ZrTiCoNiGe2 (Pm)

This crystal was modelled from ZrCoGe (Pnma) by making a 1 + 1 superlattice of Co and Ni (010) planes, then replacing 50% of the Zr by Ti in an ordered pattern.

How was it computed?
The geometry is from r2SCAN (our DFT code, 500 eV cutoff) under symmetry constraints. Values from the hybrid HSE06 (our DFT code) and PBEsol (our DFT code) follow a separate relaxation.

Computing times, on virtual CPUs of a shared AMD EPYC server
Method | k-points | One run
r2SCAN (our DFT code) | 9×5×5 | 3.3 min on 1 CPU
r2SCAN (VASP) | 9×5×5 | not given
PBEsol (our DFT code) | 9×5×5 | 2.1 min on 1 CPU
r2SCAN-L (VASP) | 9×5×5 | not given
r2SCAN+rVV10 (our DFT code) | 9×5×5 | 2.8 min on 1 CPU
HSE06 (our DFT code) | 9×5×5 | 2.1 min on 12 CPUs
HISS (our DFT code) | 9×5×5 | 2.2 min on 16 CPUs
One run is the wall time to compute the 12-atom cell from scratch, at fixed geometry with those k-points, plus any analysis of its bands, orbitals and charges, which differs between methods.

The properties listed below are for a state with no moment on Co or Ni. HSE06 tends to make a metal's bands too wide and its moments too large, so a GGA is often nearer to measurement. The density of states is a broadened average over interpolated bands, and can be 20% or more from the value at the Fermi level itself.

Where are the atoms?
data_ZrTiCoNiGe2
_symmetry_space_group_name_H-M 'Pm'
_symmetry_Int_Tables_number 6
_cell_length_a 6.407
_cell_length_b 3.813
_cell_length_c 7.16
_cell_angle_alpha 90
_cell_angle_beta 90.07
_cell_angle_gamma 90
loop_
_atom_site_label
_atom_site_fract_x
_atom_site_fract_y
_atom_site_fract_z
Ni1 0.1374 0.5 0.4377
Co1 0.8624 0 0.5634
Co2 0.37 0 0.9403
Ni2 0.644 0.5 0.0654
Ge1 0.273 0.5 0.108
Ge2 0.7415 0 0.8818
Ge3 0.2241 0 0.6156
Ge4 0.7565 0.5 0.3878
Zr1 0.5127 0.5 0.6949
Ti1 0.4787 0 0.3081
Zr2 0.9834 0 0.192
Ti2 0.0163 0.5 0.8051

What does the calculation predict?
Property | r2SCAN | HSE06 | PBEsol
Formation energy (eV/atom) | −0.666 | −0.627 | −0.749
Volume per atom (Å³) | 14.58 | 14.46 | 14.31
Density of states within 0.4 eV of E_F (states/eV per atom) | 0.67 | 0.43 | 0.72

It has no band gap in r2SCAN. It has none in HSE06 or HISS either.

What is known of its stability?
At 0 K, the machine-learned potential PET-OMat-S finds no imaginary vibration in a supercell of 48 atoms. Its r2SCAN energy of mixing from Zr2CoNiGe2 and Ti2CoNiGe2 in the Pmc21 structure is +16 meV/atom.